Hexagonal Sc6AgTe2 from first principles

The starting structure is a calculated one from the Open Quantum Materials Database.

We optimised the atoms and lattice with plane-wave r2SCAN in our DFT code, keeping the symmetry. We then ran the hybrid HSE06 (our DFT code) on the result. For comparison we relaxed it with PBEsol (our DFT code) and the machine-learned potential PET-OMat-S.

Computing times, on virtual CPUs of a shared AMD EPYC server
Method | k-points | One run
r2SCAN (our DFT code) | 5×5×9 | 72 s on 1 CPU
r2SCAN (VASP) | 5×5×9 | not given
PBEsol (our DFT code) | 5×5×9 | 42 s on 1 CPU
rMS-RPBEl (VASP) | 5×5×9 | not given
r2SCAN+rVV10 (our DFT code) | 5×5×9 | 43 s on 1 CPU
HSE06 (our DFT code) | 5×5×9 | 78 s on 8 CPUs
PET-OMat-S | n/a | under 1 s on 1 CPU
One run is the wall time to compute the 9-atom cell from scratch, at fixed geometry with those k-points, plus any analysis of its bands, orbitals and charges, which differs between methods.

HSE06 tends to make a metal's bands too wide and its moments too large, so a GGA is often nearer to measurement. The density of states is a broadened average over interpolated bands, and can be 20% or more from the value at the Fermi level itself.

data_Sc6AgTe2
_symmetry_space_group_name_H-M 'P-62m'
_symmetry_Int_Tables_number 189
_cell_length_a 7.848
_cell_length_b 7.848
_cell_length_c 3.822
_cell_angle_alpha 90
_cell_angle_beta 90
_cell_angle_gamma 120
loop_
_atom_site_label
_atom_site_fract_x
_atom_site_fract_y
_atom_site_fract_z
Sc1 0 0.6027 0
Sc2 0 0.2542 0.5
Ag1 0 0 0
Te1 0.3333 0.6667 0.5

Formation energy (eV/atom): r2SCAN gives −0.687, PBEsol gives −0.657, PET-OMat-S gives −0.590
Volume per atom (Å³): r2SCAN gives 22.65, PBEsol gives 21.84, PET-OMat-S gives 22.87
Bulk modulus (GPa): PBEsol gives 78, PET-OMat-S gives 70
Density of states at E_F (states/eV per atom): r2SCAN gives 0.98, HSE06 gives 0.72, PBEsol gives 1.11
Shear modulus (GPa): PBEsol gives 43, PET-OMat-S gives 33
Debye temperature from elasticity (K): PBEsol gives 337, PET-OMat-S gives 299
Highest phonon at Γ (cm⁻¹): PBEsol gives 232, PET-OMat-S gives 218

It has no band gap in r2SCAN, and the states at the Fermi level are mainly Sc d. It has none in HSE06 either.

At 0 K, PBEsol finds no imaginary vibration at the zone centre.